Relaxed structures: Sr8RuIr3

In Sr8RuIr3, every Ir atom was replaced by Co, Rh or Pt. Each began in the structure of Sr8RuIr3, and the atoms and the lattice relaxed within its symmetry.

Sr8RuIr3 (Pm-3m), relaxed in PBEsol (our DFT code):
{"group": "Pm-3m", "cell": {"a": 7.13}, "sites": [["Ir", "3c", 0, 0.5, 0.5], ["Ru", "1a", 0, 0, 0], ["Sr", "8g", 0.2506, 0.2506, 0.2506]]}

Sr8Co3Ru (Pm-3m), spin-polarized, unstable to distortion according to a learned potential, relaxed in r2SCAN (our DFT code) (doubtful):
{"group": "Pm-3m", "cell": {"a": 7.578}, "sites": [["Co", "3c", 0, 0.5, 0.5], ["Ru", "1a", 0, 0, 0], ["Sr", "8g", 0.2397, 0.2397, 0.2397]]}

Sr8Co3Ru (Pm-3m), spin-polarized, unstable to distortion according to a learned potential, relaxed in HSE06 (our DFT code) (doubtful):
{"group": "Pm-3m", "cell": {"a": 7.706}, "sites": [["Co", "3c", 0, 0.5, 0.5], ["Ru", "1a", 0, 0, 0], ["Sr", "8g", 0.2374, 0.2374, 0.2374]]}

Sr8RuRh3 (Pm-3m), relaxed in r2SCAN (our DFT code):
{"group": "Pm-3m", "cell": {"a": 7.275}, "sites": [["Rh", "3c", 0, 0.5, 0.5], ["Ru", "1a", 0, 0, 0], ["Sr", "8g", 0.2489, 0.2489, 0.2489]]}

Sr8RuRh3 (Pm-3m), relaxed in HSE06 (our DFT code):
{"group": "Pm-3m", "cell": {"a": 7.309}, "sites": [["Rh", "3c", 0, 0.5, 0.5], ["Ru", "1a", 0, 0, 0], ["Sr", "8g", 0.2484, 0.2484, 0.2484]]}

Sr8RuPt3 (Pm-3m), relaxed in TM (VASP):
{"group": "Pm-3m", "cell": {"a": 7.309}, "sites": [["Pt", "3c", 0, 0.5, 0.5], ["Ru", "1a", 0, 0, 0], ["Sr", "8g", 0.2476, 0.2476, 0.2476]]}

Sr8RuPt3 (Pm-3m), relaxed in r2SCAN (our DFT code):
{"group": "Pm-3m", "cell": {"a": 7.332}, "sites": [["Pt", "3c", 0, 0.5, 0.5], ["Ru", "1a", 0, 0, 0], ["Sr", "8g", 0.247, 0.247, 0.247]]}

Sr8RuPt3 (Pm-3m), relaxed in HISS (our DFT code):
{"group": "Pm-3m", "cell": {"a": 7.392}, "sites": [["Pt", "3c", 0, 0.5, 0.5], ["Ru", "1a", 0, 0, 0], ["Sr", "8g", 0.2466, 0.2466, 0.2466]]}

Sr8RuPt3 (Pm-3m), relaxed in HSE06 (our DFT code):
{"group": "Pm-3m", "cell": {"a": 7.384}, "sites": [["Pt", "3c", 0, 0.5, 0.5], ["Ru", "1a", 0, 0, 0], ["Sr", "8g", 0.2467, 0.2467, 0.2467]]}

Sr8Co3Ru (Pm-3m), held on the lattice of Sr8RuIr3, spin-polarized, relaxed in PBEsol (our DFT code):
{"group": "Pm-3m", "cell": {"a": 7.13}, "sites": [["Co", "3c", 0, 0.5, 0.5], ["Ru", "1a", 0, 0, 0], ["Sr", "8g", 0.2483, 0.2483, 0.2483]]}

Sr8Co3Ru (Pm-3m), held on the lattice of Sr8RuIr3, spin-polarized, relaxed in r2SCAN (our DFT code) (doubtful):
{"group": "Pm-3m", "cell": {"a": 7.221}, "sites": [["Co", "3c", 0, 0.5, 0.5], ["Ru", "1a", 0, 0, 0], ["Sr", "8g", 0.2428, 0.2428, 0.2428]]}

Sr8Co3Ru (Pm-3m), held on the lattice of Sr8RuIr3, spin-polarized, relaxed in HSE06 (our DFT code) (doubtful):
{"group": "Pm-3m", "cell": {"a": 7.243}, "sites": [["Co", "3c", 0, 0.5, 0.5], ["Ru", "1a", 0, 0, 0], ["Sr", "8g", 0.2403, 0.2403, 0.2403]]}
